Crystal record: TiMoTaC3 (C2/m)

This crystal was modelled from TiMoTaC3 (Imm2; itself made from TaC by substitution) by rearranging the Ti and Ta atoms into a pattern of space group C2/m.

Structure relaxed by r2SCAN in the program VASP. Also run on that structure: the hybrid HSE06 (VASP). Relaxed separately: PBEsol (VASP).

Computing times, on virtual CPUs of a shared AMD EPYC server
Method | k-points | One run
r2SCAN (VASP) | 7×6×7 | 2.5 min on 4 CPUs
PBEsol (VASP) | 7×6×7 | 3.2 min on 2 CPUs
MS-PBEl (VASP) | 7×6×7 | 3.9 min on 4 CPUs
TPSS (VASP) | 7×6×7 | 4.2 min on 4 CPUs
HSE06 (VASP) | 6×6×6 | 70 min on 16 CPUs
RPA@r2SCAN (VASP) | n/a | 3 h on 16 CPUs
One run is the wall time to compute the 12-atom cell from scratch, at fixed geometry with those k-points, plus any analysis of its bands, orbitals and charges, which differs between methods. HSE06 (VASP) takes its exact exchange from every second k-point along each axis. The RPA's time for a cell covers about twenty starts of its program, on the primitive cell and several k-meshes, which count as one run.

The formation energy's elemental references include diamond-cubic C. Optical values are for the mean permittivity over polarisations, from direct transitions, broadened by 0.1 eV or more, and lack excitons, local fields and phonons. They have a k-mesh of their own (10×8×10), which can leave them a few per cent off. Free electrons have Gaussian fillings of 0.2 eV here, and an assumed damping of 0.1 eV. In tests on known metals, the reflectance of orange or red light was typically 5 points off, but up to 30 in coloured ones such as copper and gold. In tests on known crystals, the index and extinction at 193 nm were typically 0.1 off, and at times 0.6. HSE06 tends to make a metal's bands too wide and its moments too large, so a GGA is often nearer to measurement. The density of states is a broadened average over interpolated bands, and can be 20% or more from the value at the Fermi level itself.

data_TiMoTaC3
_symmetry_space_group_name_H-M 'C2/m'
_symmetry_Int_Tables_number 12
_cell_length_a 5.371
_cell_length_b 9.32
_cell_length_c 5.366
_cell_angle_alpha 90
_cell_angle_beta 109.52
_cell_angle_gamma 90
loop_
_atom_site_label
_atom_site_fract_x
_atom_site_fract_y
_atom_site_fract_z
C1 0.2466 0 0.2474
C2 0.2497 0.3306 0.2462
Ti1 0 0.1654 0
Ta1 0 0.3326 0.5
Mo1 0 0.5 0
Mo2 0 0 0.5

Property | r2SCAN | HSE06 | PBEsol
Formation energy (eV/atom) | −0.619 | n/a | −0.567
Volume per atom (Å³) | 10.55 | n/a | 10.33
Reflectance at 589 nm (%) | 42.1 | n/a | 40.7
Refractive index at 589 nm | 2.52 | n/a | 2.77
Extinction coefficient at 193 nm | 2.40 | n/a | 2.44
Density of states within 0.4 eV of E_F (states/eV per atom) | 0.38 | 0.29 | 0.39

It has no band gap in r2SCAN, and the states at the Fermi level are mainly Mo d and Ti d. It has none in HSE06 either.

At 0 K, the machine-learned potential PET-OMat-S finds it unstable, with imaginary vibration at the zone centre (down to 149i cm⁻¹). In r2SCAN another ordering, of space group C2/c, lies 4 meV/atom lower. The RPA's numerical error is about 5 meV per atom in a crystal with a clear gap and 15 in one without, or at times three times that, so it doesn't resolve smaller differences. Between two structures, the frozen 4f shell of Ta can add up to 5 meV per atom for each 1% by which their volumes differ. In RPA@r2SCAN (VASP), at the r2SCAN geometry, this crystal's formation energy from the elements is −0.570 eV/atom, and another ordering, of space group C2, lies 3 meV/atom lower.